Relaxed structures: SrV2O5

In SrV2O5, one Sr atom in 4 was replaced by Na, Rb or Y. All runs used one cell of 32 atoms, in which the atoms and the lattice relaxed.

SrV2O5 (P21/m), spin-polarized, relaxed in PBEsol:
{"group": "P2_1/m", "cell": {"a": 5.064, "b": 3.682, "c": 11.162, "beta": 90.0}, "sites": [["O", "2e", 0.0704, 0.25, 0.6171], ["O", "2e", 0.0705, 0.25, 0.8829], ["O", "2e", 0.4567, 0.75, 0.25], ["O", "2e", 0.4896, 0.25, 0.0728], ["O", "2e", 0.4897, 0.25, 0.4272], ["Sr", "2e", 0.1296, 0.25, 0.25], ["V", "2e", 0.3938, 0.25, 0.5961], ["V", "2e", 0.3938, 0.25, 0.9038]]}

Na substituting for Sr in SrV2O5 (P21/m), 1 in 4, spin-polarized, relaxed in r2SCAN:
32
Lattice="-3.6663 0 5.0722 -3.6663 0 -5.0722 3.6663 -11.2276 0.0002" pbc="T T T"
Sr -1.833 -5.614 -4.42
V -1.833 -9.483 -3.094
V -1.833 -1.745 -3.094
O -1.833 -7.571 -2.637
O -1.833 -3.657 -2.636
O -3.658 -1.992 -2.45
O -0.009 -9.235 -2.45
O -5.499 0 -2.341
O -1.833 0 -2.341
V 0 -7.325 -2.001
V -3.667 -3.902 -2.001
Sr -3.666 0 -0.673
O -3.647 -7.098 -0.39
O -0.019 -7.098 -0.39
O -3.648 -4.129 -0.391
O -0.018 -4.129 -0.391
O 1.833 -9.719 0.349
O -5.499 -1.509 0.349
O -1.833 -9.713 0.363
O -1.833 -1.515 0.363
Na -1.833 -5.615 0.746
V -1.833 -9.48 1.994
V -1.833 -1.747 1.994
O -3.643 -5.613 2.338
O -0.024 -5.613 2.338
O -1.833 -7.604 2.54
O -1.833 -3.624 2.541
O 0.009 -9.235 2.622
O -3.675 -1.992 2.622
V 0 -7.325 3.071
V -3.666 -3.902 3.071
Sr -3.666 0 4.4

Na substituting for Sr in SrV2O5 (P21/m), 1 in 4, spin-polarized, relaxed in PBEsol:
{"group": "Fmm2", "cell": {"a": 7.294, "b": 22.41, "c": 10.052}, "sites": [["Na", "4a", 0, 0, 0.5695], ["O", "8c", 0, 0.0876, 0.241], ["O", "8c", 0, 0.0893, 0.751], ["O", "8c", 0, 0.183, 0.5342], ["O", "8c", 0, 0.1832, 0.0329], ["O", "8c", 0, 0.2499, 0.2684], ["O", "8d", 0.2463, 0, 0.7332], ["O", "16e", 0.2488, 0.0659, 0.4631], ["O", "16e", 0.2489, 0.1612, 0.2568], ["Sr", "4a", 0, 0, 0.0647], ["Sr", "8b", 0.25, 0.25, 0.4347], ["V", "8c", 0, 0.1728, 0.1956], ["V", "8c", 0, 0.1728, 0.6971], ["V", "16e", 0.2496, 0.0761, 0.8024]]}

Rb substituting for Sr in SrV2O5 (P21/m), 1 in 4, spin-polarized, relaxed in r2SCAN:
{"group": "Fmm2", "cell": {"a": 7.428, "b": 22.325, "c": 10.418}, "sites": [["O", "8c", 0, 0.089, 0.2529], ["O", "8c", 0, 0.0893, 0.7417], ["O", "8c", 0, 0.1842, 0.0424], ["O", "8c", 0, 0.1843, 0.5388], ["O", "8c", 0, 0.2499, 0.2757], ["O", "8d", 0.2434, 0, 0.238], ["O", "16e", 0.2215, 0.0712, 0.9562], ["O", "16e", 0.249, 0.1624, 0.7546], ["Rb", "4a", 0, 0, 0.5426], ["Sr", "4a", 0, 0, 0.0719], ["Sr", "8b", 0.25, 0.25, 0.4344], ["V", "8c", 0, 0.1731, 0.1985], ["V", "8c", 0, 0.1737, 0.6954], ["V", "16e", 0.2434, 0.078, 0.8017]]}

Rb substituting for Sr in SrV2O5 (P21/m), 1 in 4, spin-polarized, relaxed in PBEsol:
{"group": "Fmm2", "cell": {"a": 7.377, "b": 22.295, "c": 10.308}, "sites": [["O", "8c", 0, 0.0894, 0.2533], ["O", "8c", 0, 0.0898, 0.7421], ["O", "8c", 0, 0.1845, 0.0402], ["O", "8c", 0, 0.1846, 0.537], ["O", "8c", 0, 0.2499, 0.2742], ["O", "8d", 0.2442, 0, 0.2405], ["O", "16e", 0.2215, 0.0709, 0.9582], ["O", "16e", 0.2493, 0.1622, 0.753], ["Rb", "4a", 0, 0, 0.5434], ["Sr", "4a", 0, 0, 0.0713], ["Sr", "8b", 0.25, 0.25, 0.4354], ["V", "8c", 0, 0.1735, 0.1986], ["V", "8c", 0, 0.174, 0.6958], ["V", "16e", 0.2438, 0.0777, 0.8015]]}

Y substituting for Sr in SrV2O5 (P21/m), 1 in 4, spin-polarized, relaxed in r2SCAN:
{"group": "Fmm2", "cell": {"a": 7.324, "b": 22.571, "c": 9.986}, "sites": [["O", "8c", 0, 0.0863, 0.7441], ["O", "8c", 0, 0.0872, 0.2304], ["O", "8c", 0, 0.1821, 0.5338], ["O", "8c", 0, 0.1822, 0.0298], ["O", "8c", 0, 0.2498, 0.766], ["O", "8d", 0.2404, 0, 0.725], ["O", "16e", 0.2191, 0.0621, 0.4715], ["O", "16e", 0.2487, 0.1611, 0.2614], ["Sr", "4a", 0, 0, 0.0595], ["Sr", "8b", 0.25, 0.25, 0.433], ["V", "8c", 0, 0.1713, 0.6966], ["V", "8c", 0, 0.1721, 0.1933], ["V", "16e", 0.2436, 0.0769, 0.3063], ["Y", "4a", 0, 0, 0.5802]]}

Y substituting for Sr in SrV2O5 (P21/m), 1 in 4, spin-polarized, relaxed in PBEsol:
{"group": "Fmm2", "cell": {"a": 7.286, "b": 22.473, "c": 9.881}, "sites": [["O", "8c", 0, 0.0866, 0.746], ["O", "8c", 0, 0.0873, 0.2329], ["O", "8c", 0, 0.1823, 0.5313], ["O", "8c", 0, 0.1824, 0.0275], ["O", "8c", 0, 0.2498, 0.7643], ["O", "8d", 0.2397, 0, 0.7262], ["O", "16e", 0.219, 0.062, 0.4735], ["O", "16e", 0.249, 0.1607, 0.2595], ["Sr", "4a", 0, 0, 0.0603], ["Sr", "8b", 0.25, 0.25, 0.4338], ["V", "8c", 0, 0.1717, 0.6968], ["V", "8c", 0, 0.1723, 0.1937], ["V", "16e", 0.2442, 0.0767, 0.3063], ["Y", "4a", 0, 0, 0.5783]]}
